Relaxed structures: CoNiGeSi

Films of CoNiGeSi with (001) faces were cut to different thicknesses. Each has the bulk's composition, and bare surfaces. Indices refer to the conventional cell of the ordered crystal (P21/m). The in-plane lattice was held at the bulk's, and all atoms relaxed.

The (001) surface of CoNiGeSi (P21/m), 11.7 Å film, relaxed in PBEsol (GPAW):
16
Lattice="5.2579 0 0 0 3.2036 0 0 0 23.7496" pbc="T T F"
Ge 3.681 0.801 6.637
Co 5.226 2.403 7.241
Ni 2.542 2.403 7.9
Si 0.931 0.801 8.522
Si 4.306 2.403 9.347
Ni 2.664 0.801 10.04
Co 5.237 0.801 10.672
Ge 1.565 2.403 11.412
Ge 3.647 0.801 12.337
Co 5.232 2.403 13.078
Ni 2.548 2.403 13.709
Si 0.906 0.801 14.403
Si 4.28 2.403 15.228
Ni 2.669 0.801 15.85
Co 5.244 0.801 16.508
Ge 1.53 2.403 17.112

The (001) surface of CoNiGeSi (P21/m), 17.5 Å film, relaxed in PBEsol (GPAW):
24
Lattice="5.2579 0 0 0 3.2036 0 0 0 29.587" pbc="T T F"
Ge 3.683 0.801 6.63
Co 5.229 2.403 7.237
Ni 2.543 2.403 7.894
Si 0.932 0.801 8.519
Si 4.307 2.403 9.342
Ni 2.664 0.801 10.038
Co 5.239 0.801 10.667
Ge 1.57 2.403 11.41
Ge 3.645 0.801 12.336
Co 5.23 2.403 13.056
Ni 2.549 2.403 13.724
Si 0.897 0.801 14.381
Si 4.291 2.403 15.206
Ni 2.64 0.801 15.863
Co 5.216 0.801 16.531
Ge 1.544 2.403 17.251
Ge 3.618 0.801 18.177
Co 5.208 2.403 18.92
Ni 2.524 2.403 19.549
Si 0.881 0.801 20.245
Si 4.257 2.403 21.068
Ni 2.645 0.801 21.693
Co 5.218 0.801 22.35
Ge 1.505 2.403 22.957
